Computed properties of WTa2N3 (P-6m2)

WTa2N3 was modelled from WMo2N3 (P-6m2; itself made from MoN by substitution) by replacing Mo by Ta.

Method
VASP relaxed the cell in PBEsol, with PBE PAW potentials (N, Ta_pv, W_sv), a 520 eV cutoff, Gaussian smearing of 0.1 eV. A copy was also relaxed with the machine-learned potential PET-OMat-S.

Computing times, on virtual CPUs of a shared server
Method | k-points | One run
PBEsol (VASP) | 16×16×5 | 84 s on 1 CPU
rSCAN (VASP) | 16×16×5 | 4 min on 1 CPU
PET-OMat-S | n/a | under 1 s on 1 CPU
One run is the wall time to compute the 6-atom cell from scratch, at fixed geometry with those k-points, plus any analysis of its bands, orbitals and charges, which differs between methods.

The density of states is a broadened average over interpolated bands, and can be 20% or more from the value at the Fermi level itself.

Structure
data_WTa2N3
_symmetry_space_group_name_H-M 'P-6m2'
_symmetry_Int_Tables_number 187
_cell_length_a 2.905
_cell_length_b 2.905
_cell_length_c 8.587
_cell_angle_alpha 90
_cell_angle_beta 90
_cell_angle_gamma 120
loop_
_atom_site_label
_atom_site_fract_x
_atom_site_fract_y
_atom_site_fract_z
N1 0.6667 0.3333 0.1635
N2 0.6667 0.3333 0.5
Ta1 0 0 0.3321
W1 0 0 0

Properties
Formation energy (eV/atom): PBEsol gives −0.987, PET-OMat-S gives −0.862
Volume per atom (Å³): PBEsol gives 10.46, PET-OMat-S gives 10.78
Bulk modulus (GPa): PET-OMat-S gives 344
Density of states at E_F (states/eV per atom): PBEsol gives 0.36

It has no band gap in PBEsol, and the states at the Fermi level are mainly W d and Ta d.

Stability
At 0 K, PET-OMat-S finds no imaginary vibration in a supercell of 24 atoms.